Relaxed structures: GeSiCSn

Films of GeSiCSn with (11-20) faces were cut to different thicknesses. Each has the bulk's composition, and bare surfaces. Indices refer to the conventional cell of the ordered crystal (P3m1). The in-plane lattice was held at the bulk's, and all atoms relaxed.

GeSiCSn (P3m1), relaxed in PBEsol (GPAW):
{"group": "P3m1", "cell": {"a": 3.708, "c": 6.182}, "sites": [["C", "1b", "1/3", "2/3", 0.8514], ["Ge", "1c", "2/3", "1/3", 0.3903], ["Si", "1b", "1/3", "2/3", 0.5426], ["Sn", "1c", "2/3", "1/3", 0.9657]]}

The (11-20) surface of GeSiCSn (P3m1), 3.7 Å film, relaxed in PBEsol (GPAW):
8
Lattice="6.1832 0 0 0 6.4236 0 0 0 14.8518" pbc="T T F"
Ge 3.794 5.481 5.966
C 1.1 0.912 6.969
Sn 6.16 5.605 7.001
Si 2.858 0.849 7.213
Si 2.858 4.061 7.639
Sn 6.16 2.393 7.851
C 1.1 4.124 7.883
Ge 3.794 2.269 8.886

The (11-20) surface of GeSiCSn (P3m1), 5.6 Å film, relaxed in PBEsol (GPAW):
12
Lattice="6.1832 0 0 0 6.4236 0 0 0 16.7036" pbc="T T F"
Ge 3.653 5.072 6.011
Si 2.837 0.816 6.743
C 1.074 1.002 6.702
Sn 6.163 5.624 6.78
Sn 0.341 2.241 8.352
Ge 3.873 2.324 8.352
C 1.001 4.361 8.352
Si 2.884 4.587 8.352
Sn 6.163 5.624 9.924
Si 2.837 0.816 9.961
C 1.074 1.002 10.002
Ge 3.653 5.072 10.693

The (11-20) surface of GeSiCSn (P3m1), 7.4 Å film, relaxed in PBEsol (GPAW):
16
Lattice="6.1832 0 0 0 6.4236 0 0 0 18.5555" pbc="T T F"
Ge 3.647 5.168 5.83
Si 2.852 0.738 6.901
C 1.078 0.879 6.947
Sn 6.076 5.568 6.858
Si 2.876 4.491 8.101
C 0.988 4.326 8.272
Sn 0.301 2.236 8.408
Ge 3.822 2.288 8.445
Sn 0.301 5.447 10.148
Ge 3.822 5.5 10.11
C 0.988 1.114 10.283
Si 2.876 1.279 10.454
C 1.078 4.091 11.608
Sn 6.076 2.357 11.697
Si 2.852 3.949 11.655
Ge 3.647 1.956 12.726
